Orthorhombic MoWO5 from first principles

MoWO5 was modelled from TiWO5 (I4mm; itself made from Ta2O5 by substitution) by replacing Ti by Hf, then replacing Hf by Mo, then rearranging the Mo and W atoms into a pattern of space group Cmmm.

Method
We optimised the atoms and lattice with plane-wave PBEsol in Quantum ESPRESSO, keeping the symmetry. For comparison we relaxed it with the machine-learned potential PET-OMAD-S.

Computing times, on virtual CPUs of a shared server
Method | k-points | One run
PBEsol (Quantum ESPRESSO) | 6×6×5 | 3.7 min on 8 CPUs
LAK (VASP) | 6×6×5 | not given
PET-OMAD-S | n/a | under 1 s on 1 CPU
One run is the wall time to compute the 14-atom cell from scratch, at fixed geometry with those k-points, plus any analysis of its bands, orbitals and charges, which differs between methods.

A machine-learned potential finds that this structure, once disturbed, distorts and gains at least 56 meV per atom. The density of states is a broadened average over interpolated bands, and can be 20% or more from the value at the Fermi level itself.

Properties
Property | Method and value
Formation energy (eV/atom) | PBEsol gives −1.896
Volume per atom (Å³) | PBEsol gives 17.60, PET-OMAD-S gives 17.49
Bulk modulus (GPa) | PET-OMAD-S gives 147
Density of states within 0.4 eV of E_F (states/eV per atom) | PBEsol gives 0.36

It has no band gap in PBEsol, and the states at the Fermi level are mainly Mo d and W d.

Stability
At 0 K, PET-OMAD-S finds it unstable, with imaginary vibration at the zone centre (down to 79i cm⁻¹).

Structure
The crystal is orthorhombic (Cmmm). Its primitive cell in POSCAR format:
MoWO5
1.0
-4.5137 3.6921 0
4.5137 3.6921 0
0 0 -7.3914
O Mo W
10 2 2
Direct
0.9992 0.0008 0
0.4992 0.5008 0.5
0.7614 0.2386 0.742
0.237 0.763 0.258
0.7614 0.2386 0.258
0.237 0.763 0.742
0.4992 0.0008 0
0.9992 0.5008 0.5
0.9992 0.5008 0
0.4992 0.0008 0.5
0.7975 0.2025 0
0.2009 0.7991 0
0.2927 0.7073 0.5
0.7057 0.2943 0.5